Relaxed structures: MnPd6Al

One point defect at a time was put into MnPd6Al: Al-on-Mn antisite; C interstitial. The perfect cell has 32 atoms. Its lattice was held, and the atoms relaxed.

MnPd6Al (P4/mmm), spin-polarized, relaxed in r2SCAN:
{"group": "P4/mmm", "cell": {"a": 3.897, "c": 7.72}, "sites": [["Al", "1b", 0, 0, 0.5], ["Mn", "1a", 0, 0, 0], ["Pd", "1c", 0.5, 0.5, 0], ["Pd", "1d", 0.5, 0.5, 0.5], ["Pd", "4i", 0, 0.5, 0.2544]]}

MnPd6Al (P4/mmm), spin-polarized, relaxed in PBEsol:
{"group": "P4/mmm", "cell": {"a": 3.86, "c": 7.648}, "sites": [["Al", "1b", 0, 0, 0.5], ["Mn", "1a", 0, 0, 0], ["Pd", "1c", 0.5, 0.5, 0], ["Pd", "1d", 0.5, 0.5, 0.5], ["Pd", "4i", 0, 0.5, 0.2516]]}

A neutral Al-on-Mn antisite in MnPd6Al (P4/mmm), 32-atom cell, spin-polarized, relaxed in r2SCAN:
{"group": "I4/mmm", "cell": {"a": 7.794, "c": 15.44}, "sites": [["Al", "2a", 0, 0, 0], ["Al", "4d", 0, 0.5, 0.25], ["Al", "4e", 0, 0, 0.2518], ["Mn", "2b", 0, 0, 0.5], ["Mn", "4c", 0, 0.5, 0], ["Pd", "8f", 0.25, 0.25, 0.25], ["Pd", "8h", 0.2477, 0.2477, 0], ["Pd", "16n", 0, 0.2481, 0.1266], ["Pd", "16n", 0, 0.2505, 0.3732]]}

A neutral Al-on-Mn antisite in MnPd6Al (P4/mmm), 32-atom cell, spin-polarized, relaxed in PBEsol:
{"group": "I4/mmm", "cell": {"a": 7.721, "c": 15.295}, "sites": [["Al", "2a", 0, 0, 0], ["Al", "4d", 0, 0.5, 0.25], ["Al", "4e", 0, 0, 0.251], ["Mn", "2b", 0, 0, 0.5], ["Mn", "4c", 0, 0.5, 0], ["Pd", "8f", 0.25, 0.25, 0.25], ["Pd", "8h", 0.2495, 0.2495, 0], ["Pd", "16n", 0, 0.2494, 0.1255], ["Pd", "16n", 0, 0.2502, 0.3744]]}

A neutral C interstitial in MnPd6Al (P4/mmm), 32-atom cell, spin-polarized, relaxed in r2SCAN:
{"group": "Immm", "cell": {"a": 7.794, "b": 7.794, "c": 15.44}, "sites": [["Al", "8l", 0, 0.2468, 0.2509], ["C", "2d", 0, 0.5, 0], ["Mn", "4g", 0, 0.2372, 0], ["Mn", "4h", 0, 0.2562, 0.5], ["Pd", "4e", 0.2489, 0.5, 0.5], ["Pd", "4f", 0.2418, 0, 0.5], ["Pd", "4i", 0, 0, 0.127], ["Pd", "4i", 0, 0, 0.3734], ["Pd", "4j", 0, 0.5, 0.1318], ["Pd", "4j", 0, 0.5, 0.3715], ["Pd", "8m", 0.2473, 0, 0.2502], ["Pd", "16o", 0.2481, 0.2518, 0.3717]]}

A neutral C interstitial in MnPd6Al (P4/mmm), 32-atom cell, spin-polarized, relaxed in PBEsol:
{"group": "Immm", "cell": {"a": 7.721, "b": 7.721, "c": 15.295}, "sites": [["Al", "8l", 0, 0.247, 0.2509], ["C", "2d", 0, 0.5, 0], ["Mn", "4g", 0, 0.2419, 0], ["Mn", "4h", 0, 0.2553, 0.5], ["Pd", "4e", 0.2495, 0.5, 0.5], ["Pd", "4f", 0.2412, 0, 0.5], ["Pd", "4i", 0, 0, 0.1246], ["Pd", "4i", 0, 0, 0.3743], ["Pd", "4j", 0, 0.5, 0.1318], ["Pd", "4j", 0, 0.5, 0.3732], ["Pd", "8m", 0.2467, 0, 0.2497], ["Pd", "16o", 0.2483, 0.2516, 0.3733]]}
